Relaxed structures: YScTaNbO8

In YScTaNbO8, every Sc atom was replaced by Al, In, La or Lu. Each began in the structure of YScTaNbO8, and the atoms and the lattice relaxed within its symmetry.

YAlTaNbO8 (P2), relaxed in r2SCAN (VASP):
{"group": "P2", "cell": {"a": 4.802, "b": 5.659, "c": 5.072, "beta": 91.16}, "sites": [["Al", "1d", 0.5, 0.3241, 0.5], ["Nb", "1b", 0, 0.8187, 0.5], ["O", "2e", 0.1893, 0.9026, 0.1846], ["O", "2e", 0.2467, 0.1183, 0.6835], ["O", "2e", 0.2638, 0.5996, 0.6326], ["O", "2e", 0.2719, 0.3707, 0.186], ["Ta", "1a", 0, 0.1882, 0], ["Y", "1c", 0.5, 0.6867, 0]]}

YAlTaNbO8 (P2), relaxed in PBEsol (VASP):
{"group": "P2", "cell": {"a": 4.797, "b": 5.641, "c": 5.057, "beta": 91.2}, "sites": [["Al", "1d", 0.5, 0.3248, 0.5], ["Nb", "1b", 0, 0.8203, 0.5], ["O", "2e", 0.1907, 0.9028, 0.1843], ["O", "2e", 0.2448, 0.1168, 0.6829], ["O", "2e", 0.2634, 0.5994, 0.6332], ["O", "2e", 0.273, 0.3712, 0.1851], ["Ta", "1a", 0, 0.1879, 0], ["Y", "1c", 0.5, 0.6866, 0]]}

YInTaNbO8 (P2), relaxed in PBEsol (VASP):
{"group": "P2", "cell": {"a": 4.992, "b": 5.726, "c": 5.178, "beta": 92.75}, "sites": [["In", "1d", 0.5, 0.307, 0.5], ["Nb", "1b", 0, 0.8152, 0.5], ["O", "2e", 0.2005, 0.9069, 0.2022], ["O", "2e", 0.2289, 0.0932, 0.7046], ["O", "2e", 0.2561, 0.6083, 0.6439], ["O", "2e", 0.2575, 0.3868, 0.1529], ["Ta", "1a", 0, 0.1809, 0], ["Y", "1c", 0.5, 0.7066, 0]]}

YLaTaNbO8 (P2), relaxed in r2SCAN (VASP):
{"group": "P2", "cell": {"a": 5.21, "b": 5.582, "c": 5.409, "beta": 96.32}, "sites": [["La", "1d", 0.5, 0.2635, 0.5], ["Nb", "1b", 0, 0.8058, 0.5], ["O", "2e", 0.2266, 0.0581, 0.7642], ["O", "2e", 0.2286, 0.9324, 0.2555], ["O", "2e", 0.2438, 0.4148, 0.1359], ["O", "2e", 0.2446, 0.5978, 0.6526], ["Ta", "1a", 0, 0.1888, 0], ["Y", "1c", 0.5, 0.7356, 0]]}

YLaTaNbO8 (P2), relaxed in PBEsol (VASP):
{"group": "P2", "cell": {"a": 5.191, "b": 5.536, "c": 5.379, "beta": 96.73}, "sites": [["La", "1d", 0.5, 0.2635, 0.5], ["Nb", "1b", 0, 0.8069, 0.5], ["O", "2e", 0.2283, 0.0559, 0.7642], ["O", "2e", 0.2288, 0.9346, 0.2555], ["O", "2e", 0.2458, 0.4172, 0.1347], ["O", "2e", 0.2461, 0.5955, 0.6516], ["Ta", "1a", 0, 0.1873, 0], ["Y", "1c", 0.5, 0.7359, 0]]}

YLuTaNbO8 (P2), relaxed in PBEsol (VASP):
{"group": "P2", "cell": {"a": 5.075, "b": 5.384, "c": 5.256, "beta": 96.33}, "sites": [["Lu", "1d", 0.5, 0.2627, 0.5], ["Nb", "1b", 0, 0.7984, 0.5], ["O", "2e", 0.2329, 0.9416, 0.2624], ["O", "2e", 0.2392, 0.0615, 0.7619], ["O", "2e", 0.25, 0.4222, 0.157], ["O", "2e", 0.251, 0.577, 0.6506], ["Ta", "1a", 0, 0.1973, 0], ["Y", "1c", 0.5, 0.7369, 0]]}

YAlTaNbO8 (P2), held on the lattice of YScTaNbO8, relaxed in r2SCAN (VASP):
{"group": "P2", "cell": {"a": 4.986, "b": 5.657, "c": 5.184, "beta": 93.29}, "sites": [["Al", "1d", 0.5, 0.3316, 0.5], ["Nb", "1b", 0, 0.8218, 0.5], ["O", "2e", 0.1836, 0.8954, 0.1883], ["O", "2e", 0.2377, 0.1188, 0.6897], ["O", "2e", 0.2674, 0.6044, 0.6289], ["O", "2e", 0.2736, 0.3669, 0.1836], ["Ta", "1a", 0, 0.1826, 0], ["Y", "1c", 0.5, 0.6932, 0]]}

YAlTaNbO8 (P2), held on the lattice of YScTaNbO8, relaxed in PBEsol (VASP):
{"group": "P2", "cell": {"a": 4.975, "b": 5.608, "c": 5.157, "beta": 93.59}, "sites": [["Al", "1d", 0.5, 0.3343, 0.5], ["Nb", "1b", 0, 0.8236, 0.5], ["O", "2e", 0.1854, 0.8949, 0.1886], ["O", "2e", 0.2359, 0.1161, 0.6902], ["O", "2e", 0.2675, 0.6027, 0.6296], ["O", "2e", 0.2751, 0.3684, 0.1827], ["Ta", "1a", 0, 0.1825, 0], ["Y", "1c", 0.5, 0.6953, 0]]}
